Relaxed structures: C16H22O8

In C16H22O8, every O atom was replaced by S, Se or Te. Each began in the structure of C16H22O8, and the atoms and the lattice relaxed within its symmetry.

C16H22O8 (P-1), relaxed in rVV10 (our DFT code) (doubtful):
{"group": "P-1", "cell": {"a": 6.521, "b": 7.539, "c": 9.183, "alpha": 97.71, "beta": 95.75, "gamma": 110.12}, "sites": [["C", "2i", 0.0055, 0.039, 0.0782], ["C", "2i", 0.173, 0.0545, 0.185], ["C", "2i", 0.1847, 0.9019, 0.8827], ["C", "2i", 0.1861, 0.1381, 0.3425], ["C", "2i", 0.2331, 0.4332, 0.8761], ["C", "2i", 0.3141, 0.6397, 0.8541], ["C", "2i", 0.3234, 0.674, 0.371], ["C", "2i", 0.4291, 0.2517, 0.5773], ["H", "2i", 0.087, 0.3442, 0.7944], ["H", "2i", 0.1897, 0.423, 0.988], ["H", "2i", 0.2349, 0.553, 0.4233], ["H", "2i", 0.2569, 0.7879, 0.3967], ["H", "2i", 0.2889, 0.6239, 0.2499], ["H", "2i", 0.3092, 0.0094, 0.1587], ["H", "2i", 0.3389, 0.1365, 0.6341], ["H", "2i", 0.3432, 0.656, 0.7402], ["H", "2i", 0.3594, 0.3652, 0.5914], ["H", "2i", 0.3626, 0.3729, 0.8633], ["H", "2i", 0.4638, 0.7292, 0.9324], ["O", "2i", 0.0384, 0.1753, 0.3974], ["O", "2i", 0.1384, 0.7149, 0.885], ["O", "2i", 0.3602, 0.0157, 0.8619], ["O", "2i", 0.3894, 0.1707, 0.4179]]}

C16H22O8 (P-1), relaxed in r2SCAN+D3(BJ) (our DFT code):
{"group": "P-1", "cell": {"a": 6.556, "b": 7.515, "c": 9.169, "alpha": 97.19, "beta": 96.56, "gamma": 109.78}, "sites": [["C", "2i", 0.0068, 0.0402, 0.0775], ["C", "2i", 0.176, 0.0598, 0.184], ["C", "2i", 0.182, 0.9015, 0.8846], ["C", "2i", 0.1884, 0.1444, 0.34], ["C", "2i", 0.2314, 0.436, 0.8733], ["C", "2i", 0.3108, 0.6434, 0.8563], ["C", "2i", 0.3365, 0.6832, 0.3662], ["C", "2i", 0.4219, 0.2575, 0.5747], ["H", "2i", 0.0877, 0.3506, 0.79], ["H", "2i", 0.1881, 0.4208, 0.9835], ["H", "2i", 0.2372, 0.5656, 0.4156], ["H", "2i", 0.2817, 0.8038, 0.3891], ["H", "2i", 0.3068, 0.6359, 0.2457], ["H", "2i", 0.3117, 0.0164, 0.1587], ["H", "2i", 0.3212, 0.1457, 0.6285], ["H", "2i", 0.3396, 0.6645, 0.7439], ["H", "2i", 0.36, 0.377, 0.86], ["H", "2i", 0.3639, 0.3777, 0.5861], ["H", "2i", 0.459, 0.7293, 0.9355], ["O", "2i", 0.0409, 0.179, 0.3919], ["O", "2i", 0.1386, 0.7169, 0.8882], ["O", "2i", 0.3532, 0.014, 0.8633], ["O", "2i", 0.3881, 0.1796, 0.4173]]}

C16H22O8 (P-1), relaxed in HSE06+D3(BJ) (VASP):
{"group": "P-1", "cell": {"a": 6.559, "b": 7.606, "c": 9.19, "alpha": 97.84, "beta": 96.22, "gamma": 109.56}, "sites": [["C", "2i", 0.0068, 0.0398, 0.0779], ["C", "2i", 0.1747, 0.0582, 0.1831], ["C", "2i", 0.1812, 0.9015, 0.8838], ["C", "2i", 0.1882, 0.1421, 0.3398], ["C", "2i", 0.2292, 0.4416, 0.8758], ["C", "2i", 0.3093, 0.6455, 0.8578], ["C", "2i", 0.3341, 0.6805, 0.3721], ["C", "2i", 0.4231, 0.251, 0.573], ["H", "2i", 0.0854, 0.3567, 0.7931], ["H", "2i", 0.1862, 0.4287, 0.9861], ["H", "2i", 0.2433, 0.5625, 0.4225], ["H", "2i", 0.2706, 0.7946, 0.3965], ["H", "2i", 0.3023, 0.6321, 0.2517], ["H", "2i", 0.3103, 0.0151, 0.1572], ["H", "2i", 0.3319, 0.1391, 0.6287], ["H", "2i", 0.3407, 0.6632, 0.7456], ["H", "2i", 0.357, 0.3818, 0.8619], ["H", "2i", 0.3571, 0.3651, 0.5874], ["H", "2i", 0.4569, 0.7306, 0.9372], ["O", "2i", 0.042, 0.1794, 0.3923], ["O", "2i", 0.139, 0.72, 0.8875], ["O", "2i", 0.3521, 0.0122, 0.8623], ["O", "2i", 0.3855, 0.1736, 0.4162]]}

C16H22S8 (P-1), relaxed in r2SCAN+D3(BJ) (our DFT code):
{"group": "P-1", "cell": {"a": 7.38, "b": 8.328, "c": 9.714, "alpha": 99.72, "beta": 98.48, "gamma": 109.85}, "sites": [["C", "2i", 0.0098, 0.0477, 0.073], ["C", "2i", 0.1534, 0.893, 0.8979], ["C", "2i", 0.1724, 0.0813, 0.1776], ["C", "2i", 0.2181, 0.1716, 0.3273], ["C", "2i", 0.2714, 0.4394, 0.8725], ["C", "2i", 0.2943, 0.6222, 0.8545], ["C", "2i", 0.3158, 0.6865, 0.3232], ["C", "2i", 0.4828, 0.2902, 0.5927], ["H", "2i", 0.1307, 0.3401, 0.8102], ["H", "2i", 0.197, 0.6011, 0.3625], ["H", "2i", 0.2737, 0.6288, 0.7424], ["H", "2i", 0.2836, 0.4318, 0.9842], ["H", "2i", 0.2839, 0.0336, 0.1464], ["H", "2i", 0.2989, 0.8122, 0.328], ["H", "2i", 0.2989, 0.6253, 0.2111], ["H", "2i", 0.3623, 0.2078, 0.6327], ["H", "2i", 0.3882, 0.4048, 0.8353], ["H", "2i", 0.4384, 0.72, 0.9118], ["H", "2i", 0.4649, 0.4156, 0.5953], ["S", "2i", 0.0787, 0.25, 0.4143], ["S", "2i", 0.1078, 0.6849, 0.9232], ["S", "2i", 0.3495, 0.0241, 0.8576], ["S", "2i", 0.4522, 0.1845, 0.409]]}

C16H22Se8 (P-1), relaxed in r2SCAN+D3(BJ) (our DFT code):
{"group": "P-1", "cell": {"a": 7.944, "b": 8.522, "c": 10.141, "alpha": 103.52, "beta": 91.59, "gamma": 116.12}, "sites": [["C", "2i", 0.0029, 0.9615, 0.9278], ["C", "2i", 0.1307, 0.0594, 0.1728], ["C", "2i", 0.152, 0.9047, 0.8964], ["C", "2i", 0.1599, 0.1349, 0.3185], ["C", "2i", 0.2691, 0.6139, 0.8204], ["C", "2i", 0.2877, 0.4696, 0.8733], ["C", "2i", 0.3804, 0.661, 0.3492], ["C", "2i", 0.4207, 0.2799, 0.5833], ["H", "2i", 0.1621, 0.338, 0.8384], ["H", "2i", 0.2323, 0.5739, 0.7091], ["H", "2i", 0.2336, 0.0144, 0.1359], ["H", "2i", 0.2729, 0.5714, 0.3985], ["H", "2i", 0.3108, 0.189, 0.6302], ["H", "2i", 0.3157, 0.5084, 0.9849], ["H", "2i", 0.3543, 0.7767, 0.3505], ["H", "2i", 0.36, 0.5854, 0.2422], ["H", "2i", 0.3929, 0.3941, 0.5822], ["H", "2i", 0.3961, 0.7446, 0.8518], ["H", "2i", 0.407, 0.4519, 0.8358], ["Se", "2i", 0.0128, 0.2064, 0.4224], ["Se", "2i", 0.0668, 0.6616, 0.8938], ["Se", "2i", 0.3826, 0.066, 0.8801], ["Se", "2i", 0.3905, 0.1499, 0.3922]]}

C16H22Se8 (P-1), relaxed in HSE06+D3(BJ) (VASP):
{"group": "P-1", "cell": {"a": 7.796, "b": 8.456, "c": 10.136, "alpha": 103.63, "beta": 91.36, "gamma": 116.31}, "sites": [["C", "2i", 0.0032, 0.9615, 0.9277], ["C", "2i", 0.1308, 0.0582, 0.1723], ["C", "2i", 0.1549, 0.9038, 0.8964], ["C", "2i", 0.1604, 0.1344, 0.3188], ["C", "2i", 0.2701, 0.6097, 0.8196], ["C", "2i", 0.2856, 0.4632, 0.8723], ["C", "2i", 0.3751, 0.6639, 0.3513], ["C", "2i", 0.4221, 0.2758, 0.582], ["H", "2i", 0.1558, 0.3313, 0.8377], ["H", "2i", 0.2342, 0.5698, 0.7082], ["H", "2i", 0.2359, 0.0127, 0.1355], ["H", "2i", 0.2656, 0.5708, 0.3994], ["H", "2i", 0.3105, 0.1827, 0.6289], ["H", "2i", 0.3143, 0.5026, 0.984], ["H", "2i", 0.3471, 0.7802, 0.3547], ["H", "2i", 0.3548, 0.5899, 0.2435], ["H", "2i", 0.393, 0.3909, 0.5828], ["H", "2i", 0.4012, 0.7408, 0.8514], ["H", "2i", 0.4059, 0.4428, 0.8345], ["Se", "2i", 0.0126, 0.2084, 0.4223], ["Se", "2i", 0.0662, 0.6592, 0.8925], ["Se", "2i", 0.3895, 0.0647, 0.8793], ["Se", "2i", 0.3926, 0.1482, 0.3916]]}
